Computed properties of Zr2MoSi6 (C222)

The starting structure is that of Ti2MoSi6 (C222), with Ti replaced by Zr.

Method
The geometry is from r2SCAN (our DFT code, 500 eV cutoff) under symmetry constraints. Values from PBEsol (our DFT code) follow a separate relaxation.

Computing times, on virtual CPUs of a shared AMD EPYC server
Method | k-points | One run
r2SCAN (our DFT code) | 8×8×5 | 58 s on 1 CPU
PBEsol (our DFT code) | 8×8×5 | 28 s on 1 CPU
r2SCAN+rVV10 (VASP) | 8×8×5 | not given
HSE06 (our DFT code) | 8×8×5 | 77 s on 4 CPUs
PBEsol+DMFT (w2dynamics) | 8×8×6 | not given
One run is the wall time to compute the 9-atom cell from scratch, at fixed geometry with those k-points, plus any analysis of its bands, orbitals and charges, which differs between methods. DMFT's k-points and times are for primitive cells, which can have fewer atoms, and one run covers its bands and all the iterations of its loop.

The resistivity is only the part that phonons cause in a perfect, ordered crystal, by the Boltzmann equation with harmonic phonons and no thermal expansion. In tests, half of 74 compounds measured 1.1 to 2 times r2SCAN's value, or 1.2 to 2.1 times PBEsol's, in part from their defects. A quarter measured more, carbides often several times as much, and a few about a third less than was computed. The mean over directions is the inverse of the mean conductivity, and is near a polycrystal's value.

Structure
data_Zr2MoSi6
_symmetry_space_group_name_H-M 'C222'
_symmetry_Int_Tables_number 21
_cell_length_a 4.85
_cell_length_b 8.536
_cell_length_c 6.697
_cell_angle_alpha 90
_cell_angle_beta 90
_cell_angle_gamma 90
loop_
_atom_site_label
_atom_site_fract_x
_atom_site_fract_y
_atom_site_fract_z
Si1 0 0.1626 0
Si2 0.2353 0.0759 0.6767
Zr1 0.25 0.25 0.3356
Mo1 0 0.5 0

Stability
At 0 K, r2SCAN finds no imaginary vibration in a supercell of 162 atoms.

Properties
Property | Method and value
Formation energy (eV/atom) | r2SCAN gives −0.461, PBEsol gives −0.608
Volume per atom (Å³) | r2SCAN gives 15.40, PBEsol gives 15.14
Resistivity from phonons at 300 K (mean over directions), in μΩ cm | r2SCAN gives 22.1, PBEsol gives 20.5
Bulk modulus (GPa) | PBEsol gives 162

It has no band gap in r2SCAN, and the states at the Fermi level are mainly Zr d, Si p and Mo d. It has none in HSE06 either. VdW-DF2 in the program VASP disagrees on the formation energy, giving −0.114 eV/atom. Dynamical mean-field theory (PBEsol+DMFT in w2dynamics; U = 3.2 eV and J = 0.53 eV on Mo d) describes the paramagnet at 600 K. Such results depend on U and J. The paramagnet is a Fermi liquid. It has a mass enhancement of 1.0 and no large unscreened d moment.